Relaxed structures: GeSi2N4

In GeSi2N4, one Si atom in 8 (site 1 of 4) was replaced by B or Al. All runs used one cell of 28 atoms, in which the atoms and the lattice relaxed.

B substituting for Si (site 1 of 4) in GeSi2N4 (Pm), 1 in 8, spin-polarized, relaxed in PBEsol (Quantum ESPRESSO):
28
Lattice="0 -5.8771 0 -3.8295 0 -6.6724 7.7103 2.9385 -0.0296" pbc="T T T"
N 1.481 -2.941 -6.491
N 1.481 0.002 -6.491
Si 1.44 -1.469 -5.543
Si 1.424 1.469 -5.499
Ge -1.642 -1.469 -5.129
Ge -1.565 -4.408 -5.022
N -2.532 -2.944 -4.636
N -2.532 0.006 -4.636
N 0.063 -1.469 -4.473
N 2.837 1.469 -4.475
N 2.799 -1.469 -4.446
N 0.115 -4.408 -4.31
Si 3.617 -2.938 -3.962
Si 3.617 -0.001 -3.962
B 0.194 -4.408 -2.718
Si 0.217 -1.469 -2.731
N 0.928 -3.035 -2.307
N 3.933 -2.93 -2.269
N 3.933 -0.009 -2.269
N 0.928 0.097 -2.307
N 6.422 -1.469 -2.08
N 6.344 1.469 -2.034
Si 5.546 -2.916 -1.583
Si 5.546 -0.023 -1.583
Ge 2.416 -2.972 -1.234
Ge 2.416 0.033 -1.234
N 2.535 -4.408 -0.154
N 2.369 -1.469 -0.25

Al substituting for Si (site 1 of 4) in GeSi2N4 (Pm), 1 in 8, spin-polarized, relaxed in PBEsol (Quantum ESPRESSO):
28
Lattice="0 -5.9659 0 -3.9004 0 -6.7676 7.8141 2.9829 -0.0077" pbc="T T T"
N 1.473 -2.984 -6.567
N 1.473 0.001 -6.567
Si 1.438 -1.491 -5.599
Si 1.439 1.491 -5.613
Ge -1.655 -4.474 -5.194
Ge -1.635 -1.491 -5.146
N -2.58 -2.981 -4.721
N -2.58 -0.002 -4.721
N 0.055 -4.474 -4.577
N 0.076 -1.491 -4.467
N 2.856 -1.491 -4.541
N 2.84 1.491 -4.533
Si 3.652 -2.986 -4.024
Si 3.652 0.003 -4.024
Al 0.209 -4.474 -2.732
Si 0.215 -1.491 -2.704
N 3.963 -3.004 -2.314
N 1.028 -2.913 -2.255
N 1.028 -0.07 -2.255
N 3.963 0.021 -2.314
N 6.323 -1.491 -1.999
N 6.391 1.491 -2.031
Si 5.552 -2.976 -1.569
Si 5.552 -0.007 -1.569
Ge 2.495 -2.965 -1.213
Ge 2.495 -0.018 -1.213
N 2.455 -4.474 -0.228
N 2.618 -1.491 -0.164
